Relaxed structures: MnFeCo2Ni4

In MnFeCo2Ni4, one Mn atom in 4 was replaced by Ti or Re. All runs used one cell of 32 atoms, in which the atoms and the lattice relaxed.

Ti substituting for Mn in MnFeCo2Ni4 (C2/m), 1 in 4, spin-polarized, relaxed in PBEsol:
{"group": "C2/m", "cell": {"a": 9.934, "b": 9.879, "c": 8.568, "beta": 125.41}, "sites": [["Co", "8j", 0.0004, 0.3752, 0.7504], ["Co", "8j", 0.0005, 0.1262, 0.249], ["Fe", "4f", 0.25, 0.25, 0.5], ["Fe", "4i", 0.2489, 0, 0.9983], ["Mn", "2d", 0, 0.5, 0.5], ["Mn", "4g", 0, 0.2498, 0], ["Ni", "2a", 0, 0, 0], ["Ni", "2b", 0, 0.5, 0], ["Ni", "4e", 0.25, 0.25, 0], ["Ni", "4h", 0, 0.2518, 0.5], ["Ni", "4i", 0.2482, 0.5, 0.4999], ["Ni", "8j", 0.2483, 0.374, 0.2486], ["Ni", "8j", 0.25, 0.1247, 0.2496], ["Ti", "2c", 0, 0, 0.5]]}

Re substituting for Mn in MnFeCo2Ni4 (C2/m), 1 in 4, spin-polarized, relaxed in PBEsol:
{"group": "C2/m", "cell": {"a": 9.936, "b": 9.904, "c": 8.552, "beta": 125.44}, "sites": [["Co", "8j", 0.0002, 0.3752, 0.7494], ["Co", "8j", 0.0003, 0.125, 0.7492], ["Fe", "4f", 0.25, 0.25, 0.5], ["Fe", "4i", 0.249, 0.5, 0.9979], ["Mn", "2d", 0, 0.5, 0.5], ["Mn", "4g", 0, 0.2503, 0], ["Ni", "2a", 0, 0, 0], ["Ni", "2b", 0, 0.5, 0], ["Ni", "4e", 0.25, 0.25, 0], ["Ni", "4h", 0, 0.2506, 0.5], ["Ni", "4i", 0.2494, 0.5, 0.4994], ["Ni", "8j", 0.2492, 0.3747, 0.2495], ["Ni", "8j", 0.2497, 0.1247, 0.25], ["Re", "2c", 0, 0, 0.5]]}
